Sr2Sc2Se5 (Ima2)

Sr2Sc2Se5 was built from Sr2In2O5 (Ima2) by replacing O by Se, then replacing In by Sc.

Method
r2SCAN: meta-GGA DFT (VASP), gave the structure
G0W0@r2SCAN: many-body GW (VASP), at the r2SCAN geometry
PBEsol: plane-wave DFT (GPAW), relaxed for itself

Computing times, on virtual CPUs of a shared Intel Xeon server
Method | k-points | One run
r2SCAN (VASP) | 3×3×3 | not given
r2SCAN (GPAW) | 3×3×3 | 64 min on 8 CPUs
PBEsol (GPAW) | 3×3×3 | 12 min on 8 CPUs
mBEEF (VASP) | 3×3×3 | not given
HSE06 (VASP) | 2×2×2 | not given
G0W0@r2SCAN (VASP) | 2×2×2 | not given
One run is the wall time to compute the 18-atom cell from scratch, at fixed geometry with those k-points, plus any analysis of its bands, orbitals and charges, which differs between methods.

The G0W0@r2SCAN gap is rough, as its basis and k-mesh aren't fully converged.

Structure
The crystal is orthorhombic (Ima2). Its primitive cell in fractional coordinates:
a, b, c = 7.216, 7.608, 10.928 Å; α, β, γ = 69.63°, 70.72°, 90°
Se 0.6574 0.8534 0.5
Se 0.1574 0.1466 0.5
Se 0.2604 0.7605 0.9606
Se 0.221 0.2395 0.0394
Se 0.721 0.2211 0.0394
Se 0.7604 0.7789 0.9606
Se 0.5841 0.2172 0.7184
Se 0.3025 0.7828 0.2816
Se 0.8025 0.4356 0.2816
Se 0.0841 0.5644 0.7184
Sr 0.1058 0.1388 0.7966
Sr 0.9024 0.8612 0.2034
Sr 0.4024 0.4355 0.2034
Sr 0.6058 0.5645 0.7966
Sc 0.4839 0 0
Sc 0.9839 0.5 0
Sc 0.2954 0.8318 0.5
Sc 0.7954 0.1682 0.5

Properties
Property | r2SCAN | G0W0@r2SCAN | PBEsol
Band gap (eV) | 1.66 | 2.80 | 1.16
Formation energy (eV/atom) | −2.049 | n/a | −1.768
Volume per atom (Å³) | 29.24 | n/a | 28.25
Harmonic-mean electron mass (m_e) | 0.495 | n/a | n/a

In r2SCAN the gap is direct; the valence edge is mainly Se p; the conduction edge is mainly Sc d.

Stability
At 0 K, the machine-learned potential PET-OMAD-S finds no imaginary vibration in a supercell of 72 atoms.